Magnetic moments of Ca4Ni6MoO16 (Fmm2)

The starting structure is that of Sr4Al6WO16 (I-43m), with Al replaced by Ni, W replaced by Mo, and Sr replaced by Ca.

Method
VASP relaxed the atoms and the lattice in PBE+U, with PBE PAW potentials (O, Ca_pv, Ni_pv, Mo_pv), a 520 eV cutoff, Gaussian smearing of 0.05 eV, U = 6.2 eV on Ni d, U = 4.38 eV on Mo d and 3×3×3 k-points along the computed cell's own vectors. r2SCAN was run once at that geometry, with no U, from the same starting spins. The spins are collinear and spin–orbit coupling is left out, so no moment has an orbital part. An atom's moment is the part within a sphere round it, so the atoms' moments needn't add up to the cell's. In a test, such moments on V to Ni lay typically 0.2 to 0.4 μB from measured ordered moments. In a test, a search of spin orders like the one below ended with antiparallel spins for three in four known antiferromagnets, and with parallel ones for seven in eight ferromagnets.

Computing times, on virtual CPUs of a shared Intel Xeon server
Method | k-points | Work | Runs | Total CPU time
PBE+U (VASP) | 3×3×3 | 1 cell of 27 atoms, relaxed | 18 | 12 h
r2SCAN (VASP) | 3×3×3 | 1 cell of 27 atoms, fixed geometry | 1 | 2 h
A total includes any relaxation, mostly from another method's geometry, and further runs for band edges, spin states, other properties or references, whose cells and meshes can differ.

A machine-learned potential finds that the relaxed structure, once disturbed, distorts and gains about 9 meV per atom or more. The relaxed crystal lies within 0.1 Å of the higher symmetry I-43m. In a test of crystals so near a higher symmetry, about one in twenty had stopped over 1 meV per atom short of its minimum. The PBE+U formation energy is against the pure elements, each relaxed by the same method but with no U on Ni or Mo. It includes the fitted corrections of Wang et al. (2021) that the Materials Project uses: −0.687 eV for each O, −2.541 eV for each Ni and −3.202 eV for each Mo. In a test on known compounds, such values lay typically 0.05 eV per atom from measured enthalpies, and over 0.18 in one case of ten. It doesn't show whether the crystal is stable against other compounds.

Results
Property | Method and value
Net spin moment of the 27-atom cell | PBE+U gives 0.00 μB, r2SCAN gives 0.00 μB
Formation energy | PBE+U gives −1.755 eV/atom
Volume | PBE+U gives 16.74 Å³ per atom

In PBE+U the state given has antiparallel spins that cancel, and a gap at the computed k-points. Its spins started with sizes of 3 μB on Ni. The crystal was first relaxed from a start with parallel spins, and two other patterns of signs were then tried at that geometry. The lower lay 115 meV per atom of Ni below the first state, so it was relaxed in its turn and is the one given. The first had parallel spins, with a net moment of 18.00 μB for this cell. An order that wasn't tried may lie lower. The relaxation kept the symmetry of the atoms and their starting spins. Any distortions of under 0.02 Å were then averaged out. The crystal started in the space group I-43m and ended in Fmm2. That change may belong to this one state at 0 K, and need not be seen in a sample.

Structure
The crystal is orthorhombic (Fmm2). Its 27-atom cell in JSON:
{"lattice_angstrom": [[-4.8332, 4.8332, 4.8389], [4.8332, -4.8332, 4.8389], [4.8313, 4.8313, -4.8389]], "species": ["O", "O", "O", "O", "O", "O", "O", "O", "O", "O", "O", "O", "O", "O", "O", "O", "Ca", "Ca", "Ca", "Ca", "Ni", "Ni", "Ni", "Ni", "Ni", "Ni", "Mo"], "fractional": [[0.0006, 0.6159, 0.2915], [0.6723, 0.3843, 0.3837], [0.0006, 0.2886, 0.6163], [0.7079, 0.7079, 0.3231], [0.7091, 0.3244, 0.7085], [0.2886, 0.0006, 0.6163], [0.3848, 0.3848, 0.6769], [0.6159, 0.0006, 0.2915], [0.617, 0.2915, 0.0], [0.3843, 0.6723, 0.3837], [0.2915, 0.617, 0.0], [0.7895, 0.7895, 0.7901], [0.2093, 0.999, 0.0], [0.999, 0.2093, 0.0], [0.9994, 0.9994, 0.2099], [0.3244, 0.7091, 0.7085], [0.4706, 0.0013, 0.0], [0.9997, 0.9997, 0.4712], [0.5284, 0.5284, 0.5288], [0.0013, 0.4706, 0.0], [0.2507, 0.5016, 0.7505], [0.7514, 0.2514, 0.5], [0.5016, 0.2507, 0.7505], [0.7511, 0.5002, 0.2495], [0.2514, 0.7514, 0.5], [0.5002, 0.7511, 0.2495], [0.9995, 0.9995, 0.0]]}

Spin moments in μB, in the same order of atoms:
PBE+U: −0.01 0.30 0.30 0.00 0.01 −0.30 0.00 0.01 0.00 −0.30 0.00 0.00 0.00 0.00 0.00 −0.01 0.00 0.00 0.00 0.00 2.03 2.06 −2.03 2.03 −2.06 −2.03 0.00
r2SCAN: −0.02 0.37 0.37 0.00 0.02 −0.37 0.00 0.02 0.00 −0.37 0.00 0.00 0.00 0.00 0.00 −0.02 0.00 0.00 0.00 0.00 1.78 1.84 −1.78 1.78 −1.84 −1.78 0.00